Relaxed structures: LaRuFeSi2

In LaRuFeSi2, one La atom in 5 was replaced by Y or Zr. All runs used one cell of 25 atoms, in which the atoms and the lattice relaxed.

Y substituting for La in LaRuFeSi2 (I-4m2), 1 in 5, relaxed in r2SCAN (VASP):
{"group": "I-4", "cell": {"a": 9.228, "c": 9.86}, "sites": [["Fe", "2d", 0, 0.5, 0.75], ["Fe", "8g", 0.0998, 0.8002, 0.2474], ["La", "8g", 0.0994, 0.2992, 0.5], ["Ru", "2c", 0, 0.5, 0.25], ["Ru", "8g", 0.0998, 0.7999, 0.7526], ["Si", "4e", 0, 0, 0.3546], ["Si", "8g", 0.0999, 0.2997, 0.1395], ["Si", "8g", 0.1007, 0.2995, 0.8605], ["Y", "2a", 0, 0, 0]]}

Y substituting for La in LaRuFeSi2 (I-4m2), 1 in 5, relaxed in PBEsol (VASP):
{"group": "I-4", "cell": {"a": 9.151, "c": 9.762}, "sites": [["Fe", "2d", 0, 0.5, 0.75], ["Fe", "8g", 0.0996, 0.8003, 0.2479], ["La", "8g", 0.0995, 0.2998, 0.5001], ["Ru", "2c", 0, 0.5, 0.25], ["Ru", "8g", 0.0996, 0.8002, 0.7522], ["Si", "4e", 0, 0, 0.3601], ["Si", "8g", 0.1001, 0.2996, 0.1363], ["Si", "8g", 0.1009, 0.2994, 0.8636], ["Y", "2a", 0, 0, 0]]}

Zr substituting for La in LaRuFeSi2 (I-4m2), 1 in 5, relaxed in r2SCAN (VASP):
{"group": "I-4", "cell": {"a": 9.202, "c": 9.733}, "sites": [["Fe", "2d", 0, 0.5, 0.75], ["Fe", "8g", 0.0991, 0.801, 0.2437], ["La", "8g", 0.0991, 0.298, 0.4999], ["Ru", "2c", 0, 0.5, 0.25], ["Ru", "8g", 0.0994, 0.8, 0.7554], ["Si", "4e", 0, 0, 0.3538], ["Si", "8g", 0.1001, 0.2994, 0.136], ["Si", "8g", 0.1014, 0.2991, 0.8643], ["Zr", "2a", 0, 0, 0]]}

Zr substituting for La in LaRuFeSi2 (I-4m2), 1 in 5, relaxed in PBEsol (VASP):
{"group": "I-4", "cell": {"a": 9.121, "c": 9.671}, "sites": [["Fe", "2d", 0, 0.5, 0.75], ["Fe", "8g", 0.0989, 0.8011, 0.245], ["La", "8g", 0.0993, 0.2991, 0.5], ["Ru", "2c", 0, 0.5, 0.25], ["Ru", "8g", 0.099, 0.8005, 0.7544], ["Si", "4e", 0, 0, 0.3601], ["Si", "8g", 0.1002, 0.2989, 0.1338], ["Si", "8g", 0.1016, 0.2986, 0.8664], ["Zr", "2a", 0, 0, 0]]}
